Relaxed structures: Ni2SiO4

In Ni2SiO4, one Ni atom in 8 was replaced by Fe, Cu or Pt. All runs used one cell of 28 atoms, in which the atoms and the lattice relaxed.

Fe substituting for Ni in Ni2SiO4 (Fd-3m), 1 in 8, spin-polarized, relaxed in HSE06:
{"group": "P2/m", "cell": {"a": 5.69, "b": 5.723, "c": 8.071, "beta": 90.5}, "sites": [["Fe", "1d", 0.5, 0, 0], ["Ni", "1a", 0, 0, 0], ["Ni", "1f", 0, 0.5, 0.5], ["Ni", "1h", 0.5, 0.5, 0.5], ["Ni", "4o", 0.2508, 0.2499, 0.7501], ["O", "2m", 0.0112, 0, 0.2566], ["O", "2m", 0.4854, 0, 0.2611], ["O", "2n", 0.0109, 0.5, 0.2453], ["O", "2n", 0.4869, 0.5, 0.2444], ["O", "4o", 0.2463, 0.2658, 0.0075], ["O", "4o", 0.2489, 0.2376, 0.4947], ["Si", "2m", 0.2485, 0, 0.3775], ["Si", "2n", 0.2467, 0.5, 0.1266]]}

Fe substituting for Ni in Ni2SiO4 (Fd-3m), 1 in 8, spin-polarized, relaxed in PBEsol:
{"group": "P2/m", "cell": {"a": 5.664, "b": 5.71, "c": 8.037, "beta": 90.53}, "sites": [["Fe", "1d", 0.5, 0, 0], ["Ni", "1a", 0, 0, 0], ["Ni", "1f", 0, 0.5, 0.5], ["Ni", "1h", 0.5, 0.5, 0.5], ["Ni", "4o", 0.2522, 0.2493, 0.7509], ["O", "2m", 0.008, 0, 0.255], ["O", "2m", 0.4852, 0, 0.258], ["O", "2n", 0.0082, 0.5, 0.246], ["O", "2n", 0.4894, 0.5, 0.2459], ["O", "4o", 0.2483, 0.2635, 0.0074], ["O", "4o", 0.2488, 0.2391, 0.4956], ["Si", "2m", 0.2468, 0, 0.3775], ["Si", "2n", 0.2471, 0.5, 0.1276]]}

Fe substituting for Ni in Ni2SiO4 (Fd-3m), 1 in 8, spin-polarized, relaxed in r2SCAN:
{"group": "P2/m", "cell": {"a": 5.682, "b": 5.722, "c": 8.065, "beta": 90.61}, "sites": [["Fe", "1d", 0.5, 0, 0], ["Ni", "1a", 0, 0, 0], ["Ni", "1f", 0, 0.5, 0.5], ["Ni", "1h", 0.5, 0.5, 0.5], ["Ni", "4o", 0.2514, 0.2496, 0.7504], ["O", "2m", 0.0102, 0, 0.2563], ["O", "2m", 0.4848, 0, 0.2609], ["O", "2n", 0.0102, 0.5, 0.2455], ["O", "2n", 0.4873, 0.5, 0.2449], ["O", "4o", 0.2465, 0.2655, 0.0078], ["O", "4o", 0.2488, 0.2378, 0.495], ["Si", "2m", 0.2481, 0, 0.3777], ["Si", "2n", 0.2464, 0.5, 0.1269]]}

Cu substituting for Ni in Ni2SiO4 (Fd-3m), 1 in 8, spin-polarized, relaxed in HSE06:
{"group": "P2/m", "cell": {"a": 5.684, "b": 5.652, "c": 8.131, "beta": 90.38}, "sites": [["Cu", "1c", 0, 0, 0.5], ["Ni", "1b", 0, 0.5, 0], ["Ni", "1e", 0.5, 0.5, 0], ["Ni", "1g", 0.5, 0, 0.5], ["Ni", "4o", 0.2498, 0.2488, 0.7512], ["O", "2m", 0.0105, 0, 0.2316], ["O", "2m", 0.4855, 0, 0.2438], ["O", "2n", 0.0118, 0.5, 0.2558], ["O", "2n", 0.4861, 0.5, 0.2597], ["O", "4o", 0.2461, 0.2601, 0.4936], ["O", "4o", 0.2532, 0.2398, 0.0046], ["Si", "2m", 0.2501, 0, 0.1216], ["Si", "2n", 0.2482, 0.5, 0.3747]]}

Cu substituting for Ni in Ni2SiO4 (Fd-3m), 1 in 8, spin-polarized, relaxed in PBEsol:
{"group": "P2/m", "cell": {"a": 5.665, "b": 5.672, "c": 8.051, "beta": 90.39}, "sites": [["Cu", "1d", 0.5, 0, 0], ["Ni", "1a", 0, 0, 0], ["Ni", "1f", 0, 0.5, 0.5], ["Ni", "1h", 0.5, 0.5, 0.5], ["Ni", "4o", 0.2506, 0.2498, 0.75], ["O", "2m", 0.0113, 0, 0.2554], ["O", "2m", 0.4909, 0, 0.2625], ["O", "2n", 0.0102, 0.5, 0.2452], ["O", "2n", 0.4886, 0.5, 0.2447], ["O", "4o", 0.2476, 0.2617, 0.0045], ["O", "4o", 0.2486, 0.2407, 0.4961], ["Si", "2m", 0.2503, 0, 0.3776], ["Si", "2n", 0.2479, 0.5, 0.125]]}

Cu substituting for Ni in Ni2SiO4 (Fd-3m), 1 in 8, spin-polarized, relaxed in r2SCAN:
{"group": "P2/m", "cell": {"a": 5.68, "b": 5.651, "c": 8.123, "beta": 90.46}, "sites": [["Cu", "1c", 0, 0, 0.5], ["Ni", "1b", 0, 0.5, 0], ["Ni", "1e", 0.5, 0.5, 0], ["Ni", "1g", 0.5, 0, 0.5], ["Ni", "4o", 0.2496, 0.2486, 0.751], ["O", "2m", 0.0103, 0, 0.2311], ["O", "2m", 0.4859, 0, 0.2441], ["O", "2n", 0.0114, 0.5, 0.2555], ["O", "2n", 0.4866, 0.5, 0.2595], ["O", "4o", 0.2464, 0.2602, 0.4939], ["O", "4o", 0.2534, 0.2402, 0.0042], ["Si", "2m", 0.2501, 0, 0.1213], ["Si", "2n", 0.2483, 0.5, 0.3745]]}

Pt substituting for Ni in Ni2SiO4 (Fd-3m), 1 in 8, spin-polarized, relaxed in HSE06:
{"group": "P2/m", "cell": {"a": 5.67, "b": 5.634, "c": 8.462, "beta": 92.08}, "sites": [["Ni", "1b", 0, 0.5, 0], ["Ni", "1e", 0.5, 0.5, 0], ["Ni", "1g", 0.5, 0, 0.5], ["Ni", "4o", 0.2463, 0.2438, 0.7591], ["O", "2m", 0.0068, 0, 0.197], ["O", "2m", 0.4861, 0, 0.2406], ["O", "2n", 0.0092, 0.5, 0.2503], ["O", "2n", 0.4902, 0.5, 0.2619], ["O", "4o", 0.2483, 0.2619, 0.4829], ["O", "4o", 0.261, 0.2447, 0.0024], ["Pt", "1c", 0, 0, 0.5], ["Si", "2m", 0.2539, 0, 0.1117], ["Si", "2n", 0.25, 0.5, 0.365]]}

Pt substituting for Ni in Ni2SiO4 (Fd-3m), 1 in 8, spin-polarized, relaxed in PBEsol:
{"group": "P2/m", "cell": {"a": 5.667, "b": 5.618, "c": 8.397, "beta": 92.2}, "sites": [["Ni", "1b", 0, 0.5, 0], ["Ni", "1e", 0.5, 0.5, 0], ["Ni", "1g", 0.5, 0, 0.5], ["Ni", "4o", 0.2459, 0.243, 0.7584], ["O", "2m", 0.0041, 0, 0.1965], ["O", "2m", 0.4876, 0, 0.2422], ["O", "2n", 0.0066, 0.5, 0.2482], ["O", "2n", 0.4927, 0.5, 0.261], ["O", "4o", 0.2491, 0.2606, 0.4835], ["O", "4o", 0.2611, 0.2475, 0.0014], ["Pt", "1c", 0, 0, 0.5], ["Si", "2m", 0.2544, 0, 0.1116], ["Si", "2n", 0.25, 0.5, 0.3638]]}

Pt substituting for Ni in Ni2SiO4 (Fd-3m), 1 in 8, spin-polarized, relaxed in r2SCAN:
{"group": "P2/m", "cell": {"a": 5.674, "b": 5.638, "c": 8.435, "beta": 92.19}, "sites": [["Ni", "1b", 0, 0.5, 0], ["Ni", "1e", 0.5, 0.5, 0], ["Ni", "1g", 0.5, 0, 0.5], ["Ni", "4o", 0.2457, 0.2435, 0.7584], ["O", "2m", 0.0066, 0, 0.1963], ["O", "2m", 0.4864, 0, 0.2413], ["O", "2n", 0.0092, 0.5, 0.2496], ["O", "2n", 0.491, 0.5, 0.2613], ["O", "4o", 0.2496, 0.2627, 0.4833], ["O", "4o", 0.2613, 0.2451, 0.002], ["Pt", "1c", 0, 0, 0.5], ["Si", "2m", 0.2543, 0, 0.1115], ["Si", "2n", 0.2507, 0.5, 0.3644]]}
